Relaxed structures: TaNb2WS8

One point defect at a time was put into TaNb2WS8: S vacancy (site 3 of 4); Nb vacancy; Ta-on-Nb antisite. The perfect cell has 24 atoms. Its lattice was held, and the atoms relaxed.

TaNb2WS8 (Imm2), relaxed in rVV10:
{"group": "Imm2", "cell": {"a": 3.332, "b": 24.644, "c": 5.775}, "sites": [["Nb", "4d", 0, 0.25, 0.333], ["S", "4d", 0, 0.0627, 0.3292], ["S", "4d", 0, 0.1856, 0.6661], ["S", "4d", 0, 0.3145, 0.6664], ["S", "4d", 0, 0.4362, 0.3376], ["Ta", "2a", 0, 0, 0.671], ["W", "2b", 0, 0.5, 0.6644]]}

TaNb2WS8 (Imm2), relaxed in r2SCAN+D3(BJ)-ATM:
{"group": "Imm2", "cell": {"a": 3.295, "b": 24.702, "c": 5.71}, "sites": [["Nb", "4d", 0, 0.25, 0.3331], ["S", "4d", 0, 0.0627, 0.3376], ["S", "4d", 0, 0.1866, 0.6665], ["S", "4d", 0, 0.3133, 0.6663], ["S", "4d", 0, 0.4386, 0.3288], ["Ta", "2b", 0, 0.5, 0.6718], ["W", "2a", 0, 0, 0.6637]]}

A neutral S vacancy (site 3 of 4) in TaNb2WS8 (Imm2), 24-atom cell, relaxed in r2SCAN+D3(BJ):
23
Lattice="-6.5813 0 0 -3.2906 0 5.7016 -1.6453 12.2431 -2.8508" pbc="T T T"
Ta -6.582 12.234 -1.871
Ta -3.292 12.235 -1.871
Nb -4.935 6.094 -1.133
Nb -1.644 6.085 -0.958
S -8.228 10.689 -0.919
S -4.937 10.69 -0.918
S -8.226 4.482 0.948
S -4.935 4.942 0.942
S -8.226 7.7 0.92
W -8.228 12.236 0.942
W -4.936 12.238 0.942
S -6.581 1.536 1.93
S -3.292 1.538 1.929
S -9.874 10.718 1.881
S -6.581 10.719 1.882
Nb -6.733 6.091 1.98
Nb -3.137 6.091 1.98
S -9.866 4.482 3.792
S -6.586 4.482 3.792
S -9.891 7.699 3.802
S -6.56 7.699 3.802
S -8.227 1.512 4.733
S -4.937 1.511 4.733

A neutral S vacancy (site 3 of 4) in TaNb2WS8 (Imm2), 24-atom cell, relaxed in rVV10:
23
Lattice="-6.6645 0 0 -3.3322 0 5.775 -1.6661 12.3222 -2.8875" pbc="T T T"
Ta -6.664 12.312 -1.9
Ta -3.334 12.313 -1.9
Nb -4.998 6.135 -1.15
Nb -1.665 6.121 -0.969
S -8.331 10.744 -0.933
S -4.999 10.744 -0.931
S -8.33 7.763 0.932
S -8.33 4.497 0.96
S -4.998 4.985 0.955
W -8.333 12.314 0.955
W -4.998 12.316 0.955
S -9.999 10.769 1.905
S -6.664 10.771 1.906
S -6.664 1.559 1.952
S -3.334 1.561 1.952
Nb -6.821 6.131 2.01
Nb -3.174 6.131 2.01
S -9.992 4.497 3.843
S -6.668 4.497 3.843
S -10.018 7.763 3.853
S -6.642 7.763 3.853
S -8.331 1.538 4.794
S -4.999 1.536 4.793

A neutral S vacancy (site 3 of 4) in TaNb2WS8 (Imm2), 24-atom cell, relaxed in r2SCAN+D3(BJ)-ATM:
23
Lattice="-6.5909 0 0 -3.2955 0 5.7101 -1.6477 12.3512 -2.855" pbc="T T T"
Ta -6.592 12.342 -1.872
Ta -3.296 12.343 -1.873
Nb -4.942 6.146 -1.137
Nb -1.647 6.138 -0.96
S -8.24 10.797 -0.92
S -4.944 10.799 -0.918
S -8.238 4.534 0.948
S -4.942 5.001 0.943
S -8.237 7.752 0.921
W -8.24 12.344 0.944
W -4.943 12.347 0.945
S -6.591 1.536 1.934
S -3.297 1.537 1.933
S -9.888 10.827 1.885
S -6.591 10.828 1.886
Nb -6.744 6.143 1.983
Nb -3.141 6.143 1.983
S -9.881 4.534 3.797
S -6.595 4.534 3.797
S -9.905 7.751 3.807
S -6.57 7.752 3.807
S -8.239 1.511 4.741
S -4.945 1.51 4.741

A neutral Nb vacancy in TaNb2WS8 (Imm2), 24-atom cell, relaxed in r2SCAN+D3(BJ):
23
Lattice="-6.5813 0 0 -3.2906 0 5.7016 -1.6453 12.2431 -2.8508" pbc="T T T"
Nb -4.993 6.121 -0.918
Nb -1.588 6.124 -0.918
S -8.229 10.692 -0.93
S -4.933 10.7 -0.929
S -8.177 4.556 0.923
S -4.984 4.556 0.924
S -8.159 7.704 0.906
S -5.007 7.705 0.905
W -8.226 12.237 0.929
Ta -4.94 -0.001 0.978
Ta -1.641 0.007 0.98
Nb -6.581 6.118 1.833
S -6.579 1.552 1.927
S -3.292 1.55 1.924
S -9.871 10.721 1.876
S -6.582 10.727 1.878
W -3.291 -0.001 3.786
S -6.581 4.587 3.803
S -9.872 7.682 3.848
S -6.582 7.653 3.796
S -9.872 4.532 3.895
S -8.222 1.513 4.725
S -4.94 1.516 4.722

A neutral Nb vacancy in TaNb2WS8 (Imm2), 24-atom cell, relaxed in rVV10:
23
Lattice="-6.6645 0 0 -3.3322 0 5.775 -1.6661 12.3222 -2.8875" pbc="T T T"
Nb -5.056 6.158 -0.93
Nb -1.608 6.16 -0.93
S -8.334 10.75 -0.943
S -4.995 10.756 -0.941
S -8.285 4.575 0.938
S -5.043 4.575 0.938
S -8.268 7.761 0.922
S -5.063 7.761 0.921
W -8.33 12.316 0.946
Ta -5 0 0.986
Ta -1.664 0.01 0.988
S -3.334 1.577 1.949
Nb -6.665 6.158 1.857
S -9.997 10.774 1.902
S -6.664 10.781 1.905
S -6.662 1.575 1.952
W -3.332 0 3.837
S -6.665 7.71 3.846
S -9.997 4.552 3.934
S -6.664 4.606 3.851
S -9.997 7.741 3.894
S -8.327 1.541 4.787
S -5.002 1.545 4.784

A neutral Nb vacancy in TaNb2WS8 (Imm2), 24-atom cell, relaxed in r2SCAN+D3(BJ)-ATM:
23
Lattice="-6.5909 0 0 -3.2955 0 5.7101 -1.6477 12.3512 -2.855" pbc="T T T"
Nb -5.001 6.178 -0.919
Nb -1.59 6.175 -0.919
S -8.24 10.798 -0.932
S -4.941 10.811 -0.93
S -8.187 4.608 0.923
S -4.997 4.608 0.923
S -8.167 7.759 0.905
S -5.015 7.759 0.906
W -8.238 12.346 0.927
Ta -4.951 -0.001 0.98
Ta -1.639 0.006 0.982
Nb -6.591 6.173 1.836
S -3.296 1.546 1.927
S -6.589 1.554 1.929
S -9.884 10.83 1.878
S -6.593 10.836 1.88
W -3.296 -0.001 3.795
S -6.592 4.642 3.809
S -6.591 7.707 3.803
S -9.886 4.586 3.903
S -9.886 7.738 3.858
S -8.233 1.513 4.732
S -4.948 1.516 4.73

A neutral Ta-on-Nb antisite in TaNb2WS8 (Imm2), 24-atom cell, relaxed in r2SCAN+D3(BJ):
24
Lattice="-6.5813 0 0 -3.2906 0 5.7016 -1.6453 12.2431 -2.8508" pbc="T T T"
Nb -4.879 6.122 -0.986
Nb -1.702 6.122 -0.986
S -8.226 10.698 -0.925
S -4.937 10.69 -0.925
S -8.224 4.578 0.946
S -4.939 4.578 0.946
S -8.223 7.668 0.946
S -4.939 7.668 0.946
Ta -4.93 0 0.98
Ta -1.651 -0.001 0.981
S -6.582 1.544 1.925
S -3.291 1.551 1.925
Ta -3.29 6.122 1.898
S -9.874 10.725 1.876
S -6.579 10.726 1.875
Nb -6.581 6.123 1.964
W -6.582 0 3.789
W -3.29 0 3.781
S -6.581 4.51 3.799
S -9.872 4.576 3.803
S -9.872 7.666 3.801
S -6.581 7.732 3.798
S -8.23 1.517 4.727
S -4.933 1.516 4.727

A neutral Ta-on-Nb antisite in TaNb2WS8 (Imm2), 24-atom cell, relaxed in rVV10:
24
Lattice="-6.6645 0 0 -3.3322 0 5.775 -1.6661 12.3222 -2.8875" pbc="T T T"
Nb -4.952 6.16 -0.991
Nb -1.713 6.16 -0.991
S -8.33 10.753 -0.938
S -4.999 10.75 -0.938
Ta -4.997 0.001 0.987
Ta -1.668 0.001 0.987
S -8.329 4.59 0.959
S -5 4.59 0.959
S -8.328 7.732 0.96
S -5.001 7.732 0.96
S -6.665 1.571 1.948
S -3.332 1.573 1.949
Ta -3.332 6.16 1.924
S -9.997 10.778 1.901
S -6.664 10.779 1.899
Nb -6.664 6.161 1.978
W -6.665 0.001 3.837
W -3.332 0.001 3.835
S -6.664 4.533 3.849
S -9.997 7.731 3.85
S -6.664 7.787 3.848
S -9.997 4.588 3.852
S -8.332 1.546 4.788
S -4.997 1.545 4.788

A neutral Ta-on-Nb antisite in TaNb2WS8 (Imm2), 24-atom cell, relaxed in r2SCAN+D3(BJ)-ATM:
24
Lattice="-6.5909 0 0 -3.2955 0 5.7101 -1.6477 12.3512 -2.855" pbc="T T T"
Nb -4.885 6.176 -0.988
Nb -1.705 6.176 -0.988
S -8.238 10.809 -0.926
S -4.944 10.795 -0.926
S -8.236 4.633 0.947
S -4.945 4.633 0.947
S -8.235 7.722 0.947
S -4.946 7.722 0.947
Ta -4.933 -0.001 0.982
Ta -1.659 -0.001 0.983
S -6.591 1.54 1.928
S -3.296 1.554 1.928
Ta -3.295 6.177 1.901
S -9.891 10.834 1.88
S -6.587 10.834 1.878
Nb -6.591 6.177 1.967
W -6.592 -0.001 3.798
W -3.295 -0.001 3.783
S -9.886 4.631 3.807
S -6.591 4.564 3.804
S -9.886 7.72 3.807
S -6.591 7.787 3.803
S -8.244 1.516 4.735
S -4.938 1.515 4.734
